Relaxed structures: SrBi2O6

Films of SrBi2O6 with (11-20) faces were cut to different thicknesses. Each has the bulk's composition, and bare surfaces. The in-plane lattice was held at the bulk's, and all atoms relaxed.

The (11-20) surface of SrBi2O6 (P-31m), 5.6 Å film, relaxed in r2SCAN (VASP):
18
Lattice="9.6747 0 0 0 5.3676 0 0 0 17.8539" pbc="T T F"
O 3.088 1.361 6.543
O 6.587 1.361 6.543
O 0 0.863 7.475
Bi 1.657 2.187 7.587
Bi 8.017 2.187 7.587
O 0 3.514 7.749
Sr 4.837 0.199 7.917
O 2.853 3.85 8.315
O 6.822 3.85 8.315
O 1.985 1.517 9.539
O 7.69 1.517 9.539
Sr 0 5.169 9.937
O 4.837 1.853 10.105
Bi 3.18 3.18 10.266
Bi 6.495 3.18 10.266
O 4.837 4.505 10.378
O 1.749 4.007 11.311
O 7.925 4.007 11.311

The (11-20) surface of SrBi2O6 (P-31m), 5.6 Å film, relaxed in PBEsol (Quantum ESPRESSO):
18
Lattice="9.6777 0 0 0 5.3295 0 0 0 17.8539" pbc="T T F"
O 3.096 1.32 6.552
O 6.582 1.32 6.552
O 0 0.813 7.499
Bi 1.66 2.151 7.595
Bi 8.018 2.151 7.595
O 0 3.494 7.713
Sr 4.839 0.204 7.906
O 2.861 3.832 8.291
O 6.816 3.832 8.291
O 1.977 1.498 9.563
O 7.7 1.498 9.563
Sr 0 5.126 9.947
O 4.839 1.835 10.141
Bi 3.179 3.178 10.258
Bi 6.499 3.178 10.258
O 4.839 4.516 10.354
O 1.743 4.01 11.302
O 7.934 4.01 11.302

The (11-20) surface of SrBi2O6 (P-31m), 8.4 Å film, relaxed in r2SCAN (VASP):
27
Lattice="9.6747 0 0 0 5.3676 0 0 0 20.6442" pbc="T T F"
O 3.105 1.482 6.527
O 6.57 1.482 6.527
O 0 1.195 6.872
Bi 1.638 2.341 7.513
Bi 8.036 2.341 7.513
Sr 4.837 0.061 7.645
O 0 3.664 7.96
O 2.976 3.753 8.504
O 6.698 3.753 8.504
O 1.779 1.435 9.387
O 7.896 1.435 9.387
O 4.837 1.47 9.702
Sr 0 0 10.322
Bi 3.203 2.684 10.322
Bi 6.471 2.684 10.322
O 4.837 3.898 10.942
O 1.779 3.933 11.257
O 7.896 3.933 11.257
O 2.976 1.615 12.14
O 6.698 1.615 12.14
O 0 1.703 12.684
Sr 4.837 5.307 13
Bi 1.638 3.027 13.131
Bi 8.036 3.027 13.131
O 0 4.173 13.772
O 3.105 3.886 14.117
O 6.57 3.886 14.117

The (11-20) surface of SrBi2O6 (P-31m), 11.2 Å film, relaxed in r2SCAN (VASP):
36
Lattice="9.6747 0 0 0 5.3676 0 0 0 23.4345" pbc="T T F"
O 3.112 1.528 6.521
O 6.563 1.528 6.521
O 0 1.159 6.943
Bi 1.637 2.333 7.538
Bi 8.038 2.333 7.538
Sr 4.837 0.096 7.629
O 0 3.66 7.945
O 2.911 3.825 8.518
O 6.764 3.825 8.518
O 1.804 1.446 9.411
O 7.871 1.446 9.411
O 4.837 1.598 9.587
Sr 0 5.256 10.231
Bi 3.217 2.752 10.318
Bi 6.458 2.752 10.318
O 4.837 3.964 10.981
O 1.723 3.807 11.358
O 7.952 3.807 11.358
O 3.114 1.561 12.076
O 6.56 1.561 12.076
O 0 1.404 12.453
Bi 1.62 2.616 13.117
Bi 8.054 2.616 13.117
Sr 4.837 0.112 13.204
O 0 3.77 13.847
O 3.034 3.921 14.023
O 6.641 3.921 14.023
O 1.926 1.543 14.917
O 7.749 1.543 14.917
O 4.837 1.708 15.489
Sr 0 5.272 15.805
Bi 3.2 3.034 15.897
Bi 6.474 3.034 15.897
O 4.837 4.209 16.492
O 1.725 3.839 16.914
O 7.949 3.839 16.914

The (11-20) surface of SrBi2O6 (P-31m), 11.2 Å film, relaxed in PBEsol (Quantum ESPRESSO):
36
Lattice="9.6777 0 0 0 5.3295 0 0 0 23.4345" pbc="T T F"
O 3.12 1.503 6.528
O 6.557 1.503 6.528
O 0 1.17 6.87
Bi 1.637 2.319 7.535
Bi 8.041 2.319 7.535
Sr 4.839 0.122 7.62
O 0 3.66 7.953
O 2.919 3.812 8.509
O 6.758 3.812 8.509
O 1.785 1.42 9.417
O 7.893 1.42 9.417
O 4.839 1.56 9.588
Bi 3.216 2.731 10.314
Bi 6.462 2.731 10.314
Sr 0 5.224 10.262
O 4.839 3.947 10.984
O 1.725 3.801 11.36
O 7.953 3.801 11.36
O 3.114 1.528 12.074
O 6.564 1.528 12.074
O 0 1.382 12.45
Bi 1.623 2.599 13.121
Bi 8.054 2.599 13.121
Sr 4.839 0.105 13.172
O 0 3.769 13.846
O 3.054 3.909 14.018
O 6.624 3.909 14.018
O 1.92 1.517 14.925
O 7.758 1.517 14.925
O 4.839 1.669 15.482
Sr 0 5.207 15.815
Bi 3.202 3.01 15.899
Bi 6.475 3.01 15.899
O 4.839 4.159 16.564
O 1.719 3.826 16.907
O 7.959 3.826 16.907
